Relaxed structures: Zn2SeTe

The Se and Te atoms of Zn2SeTe were arranged in different patterns on the sites that they share. All patterns used one cell of 16 atoms with 8 of these sites, and the atoms and the lattice relaxed.

Zn2SeTe (R3m), R3m order with 25% unlike pairs, relaxed in HSE06 (VASP):
{"group": "R3m", "cell": {"a": 4.191, "c": 41.011}, "sites": [["Se", "3a", 0, 0, 0.3098], ["Se", "3a", 0, 0, 0.5648], ["Te", "3a", 0, 0, 0.0604], ["Te", "3a", 0, 0, 0.8152], ["Zn", "3a", 0, 0, 0.1248], ["Zn", "3a", 0, 0, 0.3699], ["Zn", "3a", 0, 0, 0.6251], ["Zn", "3a", 0, 0, 0.88]]}

Zn2SeTe (R3m), R3m order with 25% unlike pairs, relaxed in PBEsol (VASP):
{"group": "R3m", "cell": {"a": 4.145, "c": 40.536}, "sites": [["Se", "3a", 0, 0, 0.3098], ["Se", "3a", 0, 0, 0.5647], ["Te", "3a", 0, 0, 0.0604], ["Te", "3a", 0, 0, 0.8152], ["Zn", "3a", 0, 0, 0.1248], ["Zn", "3a", 0, 0, 0.3699], ["Zn", "3a", 0, 0, 0.6252], ["Zn", "3a", 0, 0, 0.88]]}

Zn2SeTe (R3m), R3m order with 25% unlike pairs, relaxed in r2SCAN (VASP):
{"group": "R3m", "cell": {"a": 4.171, "c": 40.77}, "sites": [["Se", "3a", 0, 0, 0.3098], ["Se", "3a", 0, 0, 0.5648], ["Te", "3a", 0, 0, 0.0603], ["Te", "3a", 0, 0, 0.8153], ["Zn", "3a", 0, 0, 0.1248], ["Zn", "3a", 0, 0, 0.3698], ["Zn", "3a", 0, 0, 0.6251], ["Zn", "3a", 0, 0, 0.8801]]}

Zn2SeTe (R3m), R3m order with 50% unlike pairs, relaxed in HSE06 (VASP):
{"group": "R3m", "cell": {"a": 4.191, "c": 20.521}, "sites": [["Se", "3a", 0, 0, 0.3754], ["Te", "3a", 0, 0, 0.8744], ["Zn", "3a", 0, 0, 0.2553], ["Zn", "3a", 0, 0, 0.7449]]}

Zn2SeTe (R3m), R3m order with 50% unlike pairs, relaxed in PBEsol (VASP):
{"group": "R3m", "cell": {"a": 4.145, "c": 20.282}, "sites": [["Se", "3a", 0, 0, 0.3755], ["Te", "3a", 0, 0, 0.8743], ["Zn", "3a", 0, 0, 0.2553], ["Zn", "3a", 0, 0, 0.7449]]}

Zn2SeTe (R3m), R3m order with 50% unlike pairs, relaxed in r2SCAN (VASP):
{"group": "R3m", "cell": {"a": 4.17, "c": 20.4}, "sites": [["Se", "3a", 0, 0, 0.3754], ["Te", "3a", 0, 0, 0.8744], ["Zn", "3a", 0, 0, 0.2553], ["Zn", "3a", 0, 0, 0.7449]]}

Zn2SeTe (R3m), R3m order with 38% unlike pairs, relaxed in HSE06 (VASP):
{"group": "R3m", "cell": {"a": 4.19, "c": 82.067}, "sites": [["Se", "3a", 0, 0, 0.0318], ["Se", "3a", 0, 0, 0.2818], ["Se", "3a", 0, 0, 0.4043], ["Se", "3a", 0, 0, 0.5318], ["Te", "3a", 0, 0, 0.157], ["Te", "3a", 0, 0, 0.657], ["Te", "3a", 0, 0, 0.7796], ["Te", "3a", 0, 0, 0.907], ["Zn", "3a", 0, 0, 0.0619], ["Zn", "3a", 0, 0, 0.1894], ["Zn", "3a", 0, 0, 0.3118], ["Zn", "3a", 0, 0, 0.4344], ["Zn", "3a", 0, 0, 0.5618], ["Zn", "3a", 0, 0, 0.6894], ["Zn", "3a", 0, 0, 0.8118], ["Zn", "3a", 0, 0, 0.9394]]}

Zn2SeTe (R3m), R3m order with 38% unlike pairs, relaxed in PBEsol (VASP):
{"group": "R3m", "cell": {"a": 4.145, "c": 81.121}, "sites": [["Se", "3a", 0, 0, 0.4683], ["Se", "3a", 0, 0, 0.5957], ["Se", "3a", 0, 0, 0.7182], ["Se", "3a", 0, 0, 0.9682], ["Te", "3a", 0, 0, 0.093], ["Te", "3a", 0, 0, 0.2204], ["Te", "3a", 0, 0, 0.3429], ["Te", "3a", 0, 0, 0.843], ["Zn", "3a", 0, 0, 0.0606], ["Zn", "3a", 0, 0, 0.1883], ["Zn", "3a", 0, 0, 0.3106], ["Zn", "3a", 0, 0, 0.4382], ["Zn", "3a", 0, 0, 0.5657], ["Zn", "3a", 0, 0, 0.6882], ["Zn", "3a", 0, 0, 0.8106], ["Zn", "3a", 0, 0, 0.938]]}

Zn2SeTe (R3m), R3m order with 38% unlike pairs, relaxed in r2SCAN (VASP):
{"group": "R3m", "cell": {"a": 4.17, "c": 81.577}, "sites": [["Se", "3a", 0, 0, 0.4682], ["Se", "3a", 0, 0, 0.5957], ["Se", "3a", 0, 0, 0.7182], ["Se", "3a", 0, 0, 0.9682], ["Te", "3a", 0, 0, 0.093], ["Te", "3a", 0, 0, 0.2205], ["Te", "3a", 0, 0, 0.343], ["Te", "3a", 0, 0, 0.843], ["Zn", "3a", 0, 0, 0.0606], ["Zn", "3a", 0, 0, 0.1883], ["Zn", "3a", 0, 0, 0.3106], ["Zn", "3a", 0, 0, 0.4382], ["Zn", "3a", 0, 0, 0.5657], ["Zn", "3a", 0, 0, 0.6882], ["Zn", "3a", 0, 0, 0.8106], ["Zn", "3a", 0, 0, 0.9381]]}

Zn2SeTe (R3m), R3m order with 12% unlike pairs, relaxed in HSE06 (VASP):
{"group": "R3m", "cell": {"a": 4.19, "c": 82.009}, "sites": [["Se", "3a", 0, 0, 0.0299], ["Se", "3a", 0, 0, 0.2849], ["Se", "3a", 0, 0, 0.4024], ["Se", "3a", 0, 0, 0.6574], ["Te", "3a", 0, 0, 0.1552], ["Te", "3a", 0, 0, 0.5327], ["Te", "3a", 0, 0, 0.7777], ["Te", "3a", 0, 0, 0.9101], ["Zn", "3a", 0, 0, 0.06], ["Zn", "3a", 0, 0, 0.1874], ["Zn", "3a", 0, 0, 0.3151], ["Zn", "3a", 0, 0, 0.4324], ["Zn", "3a", 0, 0, 0.5649], ["Zn", "3a", 0, 0, 0.6875], ["Zn", "3a", 0, 0, 0.8099], ["Zn", "3a", 0, 0, 0.9425]]}

Zn2SeTe (R3m), R3m order with 12% unlike pairs, relaxed in PBEsol (VASP):
{"group": "R3m", "cell": {"a": 4.145, "c": 81.072}, "sites": [["Se", "3a", 0, 0, 0.0299], ["Se", "3a", 0, 0, 0.2848], ["Se", "3a", 0, 0, 0.4024], ["Se", "3a", 0, 0, 0.6574], ["Te", "3a", 0, 0, 0.1552], ["Te", "3a", 0, 0, 0.5327], ["Te", "3a", 0, 0, 0.7777], ["Te", "3a", 0, 0, 0.9101], ["Zn", "3a", 0, 0, 0.0601], ["Zn", "3a", 0, 0, 0.1874], ["Zn", "3a", 0, 0, 0.3151], ["Zn", "3a", 0, 0, 0.4325], ["Zn", "3a", 0, 0, 0.5649], ["Zn", "3a", 0, 0, 0.6876], ["Zn", "3a", 0, 0, 0.8099], ["Zn", "3a", 0, 0, 0.9425]]}

Zn2SeTe (R3m), R3m order with 12% unlike pairs, relaxed in r2SCAN (VASP):
{"group": "R3m", "cell": {"a": 4.171, "c": 81.54}, "sites": [["Se", "3a", 0, 0, 0.3426], ["Se", "3a", 0, 0, 0.5976], ["Se", "3a", 0, 0, 0.7151], ["Se", "3a", 0, 0, 0.9701], ["Te", "3a", 0, 0, 0.0899], ["Te", "3a", 0, 0, 0.2223], ["Te", "3a", 0, 0, 0.4673], ["Te", "3a", 0, 0, 0.8448], ["Zn", "3a", 0, 0, 0.0575], ["Zn", "3a", 0, 0, 0.1901], ["Zn", "3a", 0, 0, 0.3125], ["Zn", "3a", 0, 0, 0.4351], ["Zn", "3a", 0, 0, 0.5676], ["Zn", "3a", 0, 0, 0.6849], ["Zn", "3a", 0, 0, 0.8126], ["Zn", "3a", 0, 0, 0.94]]}
